Relaxed structures: CsAu

A uniaxial stress strained CsAu along [001]. Positive strain is tensile. The atoms and the rest of the lattice relaxed, so that the only stress is the imposed one.

CsAu (Pm-3m), relaxed in PBEsol (VASP):
{"group": "Pm-3m", "cell": {"a": 4.169}, "sites": [["Au", "1b", 0.5, 0.5, 0.5], ["Cs", "1a", 0, 0, 0]]}

CsAu (Pm-3m), relaxed in PBE+D3(BJ) (GPAW):
{"group": "Pm-3m", "cell": {"a": 4.251}, "sites": [["Au", "1b", 0.5, 0.5, 0.5], ["Cs", "1a", 0, 0, 0]]}

CsAu (Pm-3m), -1.2% uniaxial strain along [001], relaxed in PBEsol (VASP):
{"group": "P4/mmm", "cell": {"a": 4.185, "c": 4.119}, "sites": [["Au", "1d", 0.5, 0.5, 0.5], ["Cs", "1a", 0, 0, 0]]}

CsAu (Pm-3m), -1.2% uniaxial strain along [001], relaxed in PBE+D3(BJ) (GPAW):
{"group": "P4/mmm", "cell": {"a": 4.267, "c": 4.2}, "sites": [["Au", "1d", 0.5, 0.5, 0.5], ["Cs", "1a", 0, 0, 0]]}

CsAu (Pm-3m), -2.4% uniaxial strain along [001], relaxed in PBEsol (VASP):
{"group": "P4/mmm", "cell": {"a": 4.202, "c": 4.069}, "sites": [["Au", "1d", 0.5, 0.5, 0.5], ["Cs", "1a", 0, 0, 0]]}

CsAu (Pm-3m), -2.4% uniaxial strain along [001], relaxed in PBE+D3(BJ) (GPAW):
{"group": "P4/mmm", "cell": {"a": 4.283, "c": 4.149}, "sites": [["Au", "1d", 0.5, 0.5, 0.5], ["Cs", "1a", 0, 0, 0]]}

CsAu (Pm-3m), -3.6% uniaxial strain along [001], relaxed in PBEsol (VASP):
{"group": "P4/mmm", "cell": {"a": 4.219, "c": 4.019}, "sites": [["Au", "1d", 0.5, 0.5, 0.5], ["Cs", "1a", 0, 0, 0]]}

CsAu (Pm-3m), -3.6% uniaxial strain along [001], relaxed in PBE+D3(BJ) (GPAW):
{"group": "P4/mmm", "cell": {"a": 4.298, "c": 4.098}, "sites": [["Au", "1d", 0.5, 0.5, 0.5], ["Cs", "1a", 0, 0, 0]]}

CsAu (Pm-3m), -3.6% uniaxial strain along [001], other dimensions held, relaxed in PBEsol (VASP):
{"group": "P4/mmm", "cell": {"a": 4.169, "c": 4.019}, "sites": [["Au", "1d", 0.5, 0.5, 0.5], ["Cs", "1a", 0, 0, 0]]}

CsAu (Pm-3m), -3.6% uniaxial strain along [001], other dimensions held, relaxed in PBE+D3(BJ) (GPAW):
{"group": "P4/mmm", "cell": {"a": 4.251, "c": 4.098}, "sites": [["Au", "1d", 0.5, 0.5, 0.5], ["Cs", "1a", 0, 0, 0]]}
